Relaxed structures: MgScRh

In MgScRh, every Rh atom was replaced by Cu or Ru. Each began in the structure of MgScRh, and the atoms and the lattice relaxed within its symmetry.

MgScRh (P-62m), relaxed in PBEsol (our DFT code):
{"group": "P-62m", "cell": {"a": 7.014, "c": 3.785}, "sites": [["Mg", "3g", 0, 0.7482, 0.5], ["Rh", "1a", 0, 0, 0], ["Rh", "2d", "1/3", "2/3", 0.5], ["Sc", "3f", 0, 0.4082, 0]]}

MgScRh (P-62m), relaxed in optB86b-vdW (VASP):
{"group": "P-62m", "cell": {"a": 7.031, "c": 3.814}, "sites": [["Mg", "3g", 0, 0.7486, 0.5], ["Rh", "1a", 0, 0, 0], ["Rh", "2d", "1/3", "2/3", 0.5], ["Sc", "3f", 0, 0.4084, 0]]}

MgScRh (P-62m), relaxed in vdW-DF3-opt1 (Quantum ESPRESSO):
{"group": "P-62m", "cell": {"a": 7.002, "c": 3.794}, "sites": [["Mg", "3g", 0, 0.7483, 0.5], ["Rh", "1a", 0, 0, 0], ["Rh", "2d", "1/3", "2/3", 0.5], ["Sc", "3f", 0, 0.4082, 0]]}

MgScCu (P-62m), relaxed in PBEsol (our DFT code):
{"group": "P-62m", "cell": {"a": 7.132, "c": 3.717}, "sites": [["Cu", "1a", 0, 0, 0], ["Cu", "2d", "1/3", "2/3", 0.5], ["Mg", "3g", 0, 0.7475, 0.5], ["Sc", "3f", 0, 0.4109, 0]]}

MgScCu (P-62m), relaxed in optB86b-vdW (VASP):
{"group": "P-62m", "cell": {"a": 7.161, "c": 3.74}, "sites": [["Cu", "1a", 0, 0, 0], ["Cu", "2d", "1/3", "2/3", 0.5], ["Mg", "3g", 0, 0.7477, 0.5], ["Sc", "3f", 0, 0.4108, 0]]}

MgScCu (P-62m), relaxed in vdW-DF3-opt1 (Quantum ESPRESSO):
{"group": "P-62m", "cell": {"a": 7.103, "c": 3.716}, "sites": [["Cu", "1a", 0, 0, 0], ["Cu", "2d", "1/3", "2/3", 0.5], ["Mg", "3g", 0, 0.7476, 0.5], ["Sc", "3f", 0, 0.4109, 0]]}

MgScRu (P-62m), relaxed in PBEsol (our DFT code):
{"group": "P-62m", "cell": {"a": 7.394, "c": 3.309}, "sites": [["Mg", "3g", 0, 0.727, 0.5], ["Ru", "1a", 0, 0, 0], ["Ru", "2d", "1/3", "2/3", 0.5], ["Sc", "3f", 0, 0.3879, 0]]}

MgScRu (P-62m), relaxed in optB86b-vdW (VASP):
{"group": "P-62m", "cell": {"a": 7.41, "c": 3.34}, "sites": [["Mg", "3g", 0, 0.728, 0.5], ["Ru", "1a", 0, 0, 0], ["Ru", "2d", "1/3", "2/3", 0.5], ["Sc", "3f", 0, 0.3886, 0]]}

MgScRu (P-62m), relaxed in vdW-DF3-opt1 (Quantum ESPRESSO):
{"group": "P-62m", "cell": {"a": 7.375, "c": 3.326}, "sites": [["Mg", "3g", 0, 0.7279, 0.5], ["Ru", "1a", 0, 0, 0], ["Ru", "2d", "1/3", "2/3", 0.5], ["Sc", "3f", 0, 0.3886, 0]]}

MgScCu (P-62m), held on the lattice of MgScRh, relaxed in r2SCAN (our DFT code):
{"group": "P-62m", "cell": {"a": 7.034, "c": 3.834}, "sites": [["Cu", "1a", 0, 0, 0], ["Cu", "2d", "1/3", "2/3", 0.5], ["Mg", "3g", 0, 0.7497, 0.5], ["Sc", "3f", 0, 0.4123, 0]]}

MgScCu (P-62m), held on the lattice of MgScRh, relaxed in PBEsol (our DFT code):
{"group": "P-62m", "cell": {"a": 7.014, "c": 3.785}, "sites": [["Cu", "1a", 0, 0, 0], ["Cu", "2d", "1/3", "2/3", 0.5], ["Mg", "3g", 0, 0.7484, 0.5], ["Sc", "3f", 0, 0.4116, 0]]}

MgScCu (P-62m), held on the lattice of MgScRh, relaxed in optB86b-vdW (VASP):
{"group": "P-62m", "cell": {"a": 7.031, "c": 3.814}, "sites": [["Cu", "1a", 0, 0, 0], ["Cu", "2d", "1/3", "2/3", 0.5], ["Mg", "3g", 0, 0.7486, 0.5], ["Sc", "3f", 0, 0.4116, 0]]}

MgScCu (P-62m), held on the lattice of MgScRh, relaxed in vdW-DF3-opt1 (Quantum ESPRESSO):
{"group": "P-62m", "cell": {"a": 7.003, "c": 3.793}, "sites": [["Cu", "1a", 0, 0, 0], ["Cu", "2d", "1/3", "2/3", 0.5], ["Mg", "3g", 0, 0.7484, 0.5], ["Sc", "3f", 0, 0.4116, 0]]}
